Relaxed structures: BaMgZn2Al2

In BaMgZn2Al2, every Ba atom was replaced by Ca, Sr or La. Each began in the structure of BaMgZn2Al2, and the atoms and the lattice relaxed within its symmetry.

BaMgZn2Al2 (P-3m1), relaxed in PBEsol+D3(BJ) (GPAW):
{"group": "P-3m1", "cell": {"a": 4.394, "c": 7.652}, "sites": [["Al", "2d", "1/3", "2/3", 0.6923], ["Ba", "1a", 0, 0, 0], ["Mg", "1b", 0, 0, 0.5], ["Zn", "2d", "1/3", "2/3", 0.3146]]}

BaMgZn2Al2 (P-3m1), relaxed in GAM (VASP):
{"group": "P-3m1", "cell": {"a": 4.565, "c": 7.578}, "sites": [["Al", "2d", "1/3", "2/3", 0.668], ["Ba", "1a", 0, 0, 0], ["Mg", "1b", 0, 0, 0.5], ["Zn", "2d", "1/3", "2/3", 0.2992]]}

BaMgZn2Al2 (P-3m1), relaxed in WC (SIESTA):
{"group": "P-3m1", "cell": {"a": 4.463, "c": 7.741}, "sites": [["Al", "2d", "1/3", "2/3", 0.6935], ["Ba", "1a", 0, 0, 0], ["Mg", "1b", 0, 0, 0.5], ["Zn", "2d", "1/3", "2/3", 0.3181]]}

CaMgZn2Al2 (P-3m1), relaxed in PBEsol (our DFT code):
{"group": "P-3m1", "cell": {"a": 4.401, "c": 6.936}, "sites": [["Al", "2d", "1/3", "2/3", 0.7164], ["Ca", "1a", 0, 0, 0], ["Mg", "1b", 0, 0, 0.5], ["Zn", "2d", "1/3", "2/3", 0.2829]]}

CaMgZn2Al2 (P-3m1), relaxed in PBEsol+D3(BJ) (GPAW):
{"group": "P-3m1", "cell": {"a": 4.357, "c": 6.746}, "sites": [["Al", "2d", "1/3", "2/3", 0.7192], ["Ca", "1a", 0, 0, 0], ["Mg", "1b", 0, 0, 0.5], ["Zn", "2d", "1/3", "2/3", 0.2797]]}

CaMgZn2Al2 (P-3m1), relaxed in GAM (VASP) (doubtful: it relaxed to a cell whose proportions differ from the given one's by over 8%):
{"group": "P-3m1", "cell": {"a": 4.608, "c": 6.094}, "sites": [["Al", "2d", "1/3", "2/3", 0.7216], ["Ca", "1a", 0, 0, 0], ["Mg", "1b", 0, 0, 0.5], ["Zn", "2d", "1/3", "2/3", 0.2349]]}

CaMgZn2Al2 (P-3m1), relaxed in WC (SIESTA):
{"group": "P-3m1", "cell": {"a": 4.417, "c": 6.922}, "sites": [["Al", "2d", "1/3", "2/3", 0.7173], ["Ca", "1a", 0, 0, 0], ["Mg", "1b", 0, 0, 0.5], ["Zn", "2d", "1/3", "2/3", 0.2865]]}

SrMgZn2Al2 (P-3m1), relaxed in PBEsol (our DFT code):
{"group": "P-3m1", "cell": {"a": 4.425, "c": 7.382}, "sites": [["Al", "2d", "1/3", "2/3", 0.6996], ["Mg", "1b", 0, 0, 0.5], ["Sr", "1a", 0, 0, 0], ["Zn", "2d", "1/3", "2/3", 0.3018]]}

SrMgZn2Al2 (P-3m1), relaxed in PBEsol+D3(BJ) (GPAW):
{"group": "P-3m1", "cell": {"a": 4.376, "c": 7.221}, "sites": [["Al", "2d", "1/3", "2/3", 0.7013], ["Mg", "1b", 0, 0, 0.5], ["Sr", "1a", 0, 0, 0], ["Zn", "2d", "1/3", "2/3", 0.2997]]}

SrMgZn2Al2 (P-3m1), relaxed in GAM (VASP) (doubtful: it relaxed to a cell whose proportions differ from the given one's by over 8%):
{"group": "P-3m1", "cell": {"a": 4.533, "c": 7.097}, "sites": [["Al", "2d", "1/3", "2/3", 0.6774], ["Mg", "1b", 0, 0, 0.5], ["Sr", "1a", 0, 0, 0], ["Zn", "2d", "1/3", "2/3", 0.2812]]}

SrMgZn2Al2 (P-3m1), relaxed in WC (SIESTA):
{"group": "P-3m1", "cell": {"a": 4.441, "c": 7.354}, "sites": [["Al", "2d", "1/3", "2/3", 0.7019], ["Mg", "1b", 0, 0, 0.5], ["Sr", "1a", 0, 0, 0], ["Zn", "2d", "1/3", "2/3", 0.3056]]}

LaMgZn2Al2 (P-3m1), relaxed in PBEsol (our DFT code):
{"group": "P-3m1", "cell": {"a": 4.408, "c": 7.105}, "sites": [["Al", "2d", "1/3", "2/3", 0.717], ["La", "1a", 0, 0, 0], ["Mg", "1b", 0, 0, 0.5], ["Zn", "2d", "1/3", "2/3", 0.287]]}

LaMgZn2Al2 (P-3m1), relaxed in PBEsol+D3(BJ) (GPAW):
{"group": "P-3m1", "cell": {"a": 4.358, "c": 6.971}, "sites": [["Al", "2d", "1/3", "2/3", 0.7162], ["La", "1a", 0, 0, 0], ["Mg", "1b", 0, 0, 0.5], ["Zn", "2d", "1/3", "2/3", 0.2878]]}

LaMgZn2Al2 (P-3m1), relaxed in GAM (VASP) (doubtful: it relaxed to a cell whose proportions differ from the given one's by over 8%):
{"group": "P-3m1", "cell": {"a": 4.512, "c": 6.828}, "sites": [["Al", "2d", "1/3", "2/3", 0.7087], ["La", "1a", 0, 0, 0], ["Mg", "1b", 0, 0, 0.5], ["Zn", "2d", "1/3", "2/3", 0.2829]]}

LaMgZn2Al2 (P-3m1), relaxed in WC (SIESTA):
{"group": "P-3m1", "cell": {"a": 4.419, "c": 7.097}, "sites": [["Al", "2d", "1/3", "2/3", 0.7169], ["La", "1a", 0, 0, 0], ["Mg", "1b", 0, 0, 0.5], ["Zn", "2d", "1/3", "2/3", 0.2881]]}

CaMgZn2Al2 (P-3m1), held on the lattice of BaMgZn2Al2, relaxed in r2SCAN (our DFT code):
{"group": "P-3m1", "cell": {"a": 4.464, "c": 7.95}, "sites": [["Al", "2d", "1/3", "2/3", 0.7089], ["Ca", "1a", 0, 0, 0], ["Mg", "1b", 0, 0, 0.5], ["Zn", "2d", "1/3", "2/3", 0.2954]]}

CaMgZn2Al2 (P-3m1), held on the lattice of BaMgZn2Al2, relaxed in PBEsol (our DFT code):
{"group": "P-3m1", "cell": {"a": 4.445, "c": 7.798}, "sites": [["Al", "2d", "1/3", "2/3", 0.713], ["Ca", "1a", 0, 0, 0], ["Mg", "1b", 0, 0, 0.5], ["Zn", "2d", "1/3", "2/3", 0.2917]]}

CaMgZn2Al2 (P-3m1), held on the lattice of BaMgZn2Al2, relaxed in PBEsol+D3(BJ) (GPAW):
{"group": "P-3m1", "cell": {"a": 4.394, "c": 7.652}, "sites": [["Al", "2d", "1/3", "2/3", 0.7128], ["Ca", "1a", 0, 0, 0], ["Mg", "1b", 0, 0, 0.5], ["Zn", "2d", "1/3", "2/3", 0.2917]]}

CaMgZn2Al2 (P-3m1), held on the lattice of BaMgZn2Al2, relaxed in GAM (VASP):
{"group": "P-3m1", "cell": {"a": 4.565, "c": 7.578}, "sites": [["Al", "2d", "1/3", "2/3", 0.6642], ["Ca", "1a", 0, 0, 0], ["Mg", "1b", 0, 0, 0.5], ["Zn", "2d", "1/3", "2/3", 0.2774]]}

CaMgZn2Al2 (P-3m1), held on the lattice of BaMgZn2Al2, relaxed in WC (SIESTA):
{"group": "P-3m1", "cell": {"a": 4.462, "c": 7.741}, "sites": [["Al", "2d", "1/3", "2/3", 0.7142], ["Ca", "1a", 0, 0, 0], ["Mg", "1b", 0, 0, 0.5], ["Zn", "2d", "1/3", "2/3", 0.2927]]}
